Relaxed structures: MgO

The amount of Au in MgO was varied, by putting it in place of one Mg atom in cells of 54, 32 and 16 atoms. In each cell the atoms and the lattice relaxed.

Au substituting for Mg in MgO (Fm-3m), 3.7% Au, spin-polarized, relaxed in PBEsol (VASP):
{"group": "I4/mmm", "cell": {"a": 8.943, "c": 12.844}, "sites": [["Au", "2b", 0, 0, 0.5], ["Mg", "4e", 0, 0, 0.1608], ["Mg", "8h", 0.166, 0.166, 0], ["Mg", "8j", 0, 0.3348, 0.5], ["Mg", "16m", 0.1651, 0.1651, 0.3304], ["Mg", "16n", 0, 0.3331, 0.1662], ["O", "2a", 0, 0, 0], ["O", "4e", 0, 0, 0.3125], ["O", "8h", 0.1731, 0.1731, 0.5], ["O", "8i", 0, 0.3338, 0], ["O", "16m", 0.1684, 0.1684, 0.1642], ["O", "16n", 0, 0.3327, 0.3334]]}

Au substituting for Mg in MgO (Fm-3m), 3.7% Au, spin-polarized, relaxed in LDA (our DFT code):
{"group": "I4/mmm", "cell": {"a": 8.839, "c": 12.689}, "sites": [["Au", "2b", 0, 0, 0.5], ["Mg", "4e", 0, 0, 0.1606], ["Mg", "8h", 0.1661, 0.1661, 0], ["Mg", "8j", 0, 0.335, 0.5], ["Mg", "16m", 0.1651, 0.1651, 0.3303], ["Mg", "16n", 0, 0.3331, 0.1662], ["O", "2a", 0, 0, 0], ["O", "4e", 0, 0, 0.3122], ["O", "8h", 0.1734, 0.1734, 0.5], ["O", "8i", 0, 0.3338, 0], ["O", "16m", 0.1684, 0.1684, 0.1642], ["O", "16n", 0, 0.3327, 0.3334]]}

Au substituting for Mg in MgO (Fm-3m), 3.7% Au, spin-polarized, relaxed in r2SCAN (our DFT code):
{"group": "I4/mmm", "cell": {"a": 8.935, "c": 12.837}, "sites": [["Au", "2b", 0, 0, 0.5], ["Mg", "4e", 0, 0, 0.1609], ["Mg", "8h", 0.1661, 0.1661, 0], ["Mg", "8j", 0, 0.335, 0.5], ["Mg", "16m", 0.1652, 0.1652, 0.3301], ["Mg", "16n", 0, 0.3331, 0.1661], ["O", "2a", 0, 0, 0], ["O", "4e", 0, 0, 0.3123], ["O", "8h", 0.1733, 0.1733, 0.5], ["O", "8i", 0, 0.3339, 0], ["O", "16m", 0.1684, 0.1684, 0.1643], ["O", "16n", 0, 0.3327, 0.3333]]}

Au substituting for Mg in MgO (Fm-3m), 6.25% Au, spin-polarized, relaxed in PBEsol (VASP):
{"group": "I4/mmm", "cell": {"a": 8.436, "c": 8.684}, "sites": [["Au", "2a", 0, 0, 0], ["Mg", "2b", 0, 0, 0.5], ["Mg", "4c", 0, 0.5, 0], ["Mg", "8h", 0.2483, 0.2483, 0.5], ["Mg", "16n", 0, 0.2494, 0.254], ["O", "4d", 0, 0.5, 0.25], ["O", "4e", 0, 0, 0.2776], ["O", "8f", 0.25, 0.25, 0.25], ["O", "8i", 0, 0.2597, 0], ["O", "8j", 0, 0.2541, 0.5]]}

Au substituting for Mg in MgO (Fm-3m), 6.25% Au, spin-polarized, relaxed in LDA (our DFT code):
{"group": "I4/mmm", "cell": {"a": 8.335, "c": 8.587}, "sites": [["Au", "2a", 0, 0, 0], ["Mg", "2b", 0, 0, 0.5], ["Mg", "4c", 0, 0.5, 0], ["Mg", "8h", 0.2482, 0.2482, 0.5], ["Mg", "16n", 0, 0.2495, 0.2541], ["O", "4d", 0, 0.5, 0.25], ["O", "4e", 0, 0, 0.2781], ["O", "8f", 0.25, 0.25, 0.25], ["O", "8i", 0, 0.26, 0], ["O", "8j", 0, 0.254, 0.5]]}

Au substituting for Mg in MgO (Fm-3m), 6.25% Au, spin-polarized, relaxed in r2SCAN (our DFT code):
{"group": "I4/mmm", "cell": {"a": 8.428, "c": 8.685}, "sites": [["Au", "2a", 0, 0, 0], ["Mg", "2b", 0, 0, 0.5], ["Mg", "4c", 0, 0.5, 0], ["Mg", "8h", 0.2483, 0.2483, 0.5], ["Mg", "16n", 0, 0.2497, 0.2544], ["O", "4d", 0, 0.5, 0.25], ["O", "4e", 0, 0, 0.278], ["O", "8f", 0.25, 0.25, 0.25], ["O", "8i", 0, 0.2602, 0], ["O", "8j", 0, 0.254, 0.5]]}

Au substituting for Mg in MgO (Fm-3m), 12.5% Au, spin-polarized, relaxed in PBEsol (VASP):
{"group": "I4/mmm", "cell": {"a": 5.977, "c": 8.946}, "sites": [["Au", "2a", 0, 0, 0], ["Mg", "2b", 0, 0, 0.5], ["Mg", "4c", 0, 0.5, 0], ["Mg", "8f", 0.25, 0.25, 0.25], ["O", "4d", 0, 0.5, 0.25], ["O", "4e", 0, 0, 0.2783], ["O", "8h", 0.2433, 0.2433, 0.5]]}

Au substituting for Mg in MgO (Fm-3m), 12.5% Au, spin-polarized, relaxed in r2SCAN (our DFT code):
{"group": "I4/mmm", "cell": {"a": 5.973, "c": 8.961}, "sites": [["Au", "2b", 0, 0, 0.5], ["Mg", "2a", 0, 0, 0], ["Mg", "4c", 0, 0.5, 0], ["Mg", "8f", 0.25, 0.25, 0.25], ["O", "4d", 0, 0.5, 0.25], ["O", "4e", 0, 0, 0.2213], ["O", "8h", 0.2432, 0.2432, 0]]}
